Relaxed structures: CaNbVO6

The Nb and V atoms of CaNbVO6 were arranged in different patterns on the sites that they share. All patterns used one cell of 18 atoms with 4 of these sites, and the atoms and the lattice relaxed.

CaNbVO6 (P1), relaxed in r2SCAN (VASP):
18
Lattice="-1.8556 4.8205 -0.0095 1.8555 1.8369 -6.5444 -5.5658 -4.8202 0.0098" pbc="T T T"
O -3.711 0.631 -5.765
O 0 0.631 -5.766
O -3.711 -1.918 -4.5
O -1.856 2.902 -4.51
Nb -3.711 -0.132 -4.117
Nb -1.856 4.688 -4.126
O -5.566 0.25 -3.615
O -1.856 0.25 -3.616
O -3.711 1.658 -2.785
O 0 1.657 -2.785
V -3.707 -2.847 -2.4
V -1.852 1.973 -2.41
O -1.855 3.624 -2.051
O -3.71 -1.197 -2.041
O -5.567 1.247 -0.904
O -1.856 1.247 -0.904
Ca -3.711 0.017 -0.03
Ca -0.001 0.017 -0.03

CaNbVO6 (started in P1), relaxed in PBEsol (GPAW) (doubtful: it relaxed to a cell whose proportions differ from the given one's by over 8%):
{"group": "Cm", "cell": {"a": 9.596, "b": 3.701, "c": 7.15, "beta": 114.54}, "sites": [["Ca", "2a", 0.4976, 0.5, 0.9966], ["Nb", "2a", 0.3185, 0.5, 0.3701], ["O", "2a", 0.0274, 0, 0.6881], ["O", "2a", 0.1606, 0.5, 0.1189], ["O", "2a", 0.1966, 0.5, 0.5737], ["O", "2a", 0.304, 0, 0.4465], ["O", "2a", 0.3291, 0, 0.8634], ["O", "2a", 0.4844, 0.5, 0.3099], ["V", "2a", 0.1818, 0, 0.6328]]}

CaNbVO6 (P-1), P-1 order with 67% unlike pairs, relaxed in PBEsol (GPAW) (doubtful: it relaxed to a cell whose proportions differ from the given one's by over 8%):
{"group": "P-1", "cell": {"a": 5.149, "b": 6.995, "c": 7.342, "alpha": 68.31, "beta": 70.07, "gamma": 81.51}, "sites": [["Ca", "1e", 0.5, 0.5, 0], ["Ca", "1g", 0, 0.5, 0.5], ["Nb", "2i", 0.452, 0.1315, 0.7725], ["O", "2i", 0.069, 0.3599, 0.2361], ["O", "2i", 0.1675, 0.1883, 0.6678], ["O", "2i", 0.2374, 0.9372, 0.4424], ["O", "2i", 0.2633, 0.0681, 0.0729], ["O", "2i", 0.2945, 0.8109, 0.8331], ["O", "2i", 0.4382, 0.6171, 0.2725], ["V", "2i", 0.041, 0.8703, 0.7212]]}

CaNbVO6 (P-1), P-1 order with 33% unlike pairs, relaxed in r2SCAN (VASP):
{"group": "P-1", "cell": {"a": 5.213, "b": 7.101, "c": 7.385, "alpha": 67.85, "beta": 69.42, "gamma": 80.49}, "sites": [["Ca", "2i", 0.2571, 0.4978, 0.2472], ["Nb", "2i", 0.2019, 0.1292, 0.0274], ["O", "2i", 0.0044, 0.0666, 0.3243], ["O", "2i", 0.0764, 0.8132, 0.0858], ["O", "2i", 0.1773, 0.6345, 0.5148], ["O", "2i", 0.3109, 0.3791, 0.9777], ["O", "2i", 0.4619, 0.1973, 0.4214], ["O", "2i", 0.4782, 0.9351, 0.1925], ["V", "2i", 0.2841, 0.8597, 0.4768]]}

CaNbVO6 (P-1), P-1 order with 33% unlike pairs, relaxed in PBEsol (GPAW) (doubtful: it relaxed to a cell whose proportions differ from the given one's by over 8%):
{"group": "P-1", "cell": {"a": 5.186, "b": 7.055, "c": 7.359, "alpha": 67.88, "beta": 69.64, "gamma": 80.67}, "sites": [["Ca", "2i", 0.2576, 0.4985, 0.2459], ["Nb", "2i", 0.2026, 0.1288, 0.0278], ["O", "2i", 0.0055, 0.0664, 0.3235], ["O", "2i", 0.0757, 0.8127, 0.0853], ["O", "2i", 0.1754, 0.6331, 0.5148], ["O", "2i", 0.3122, 0.3789, 0.9783], ["O", "2i", 0.4624, 0.1982, 0.4206], ["O", "2i", 0.4794, 0.9344, 0.1918], ["V", "2i", 0.2836, 0.8589, 0.4769]]}
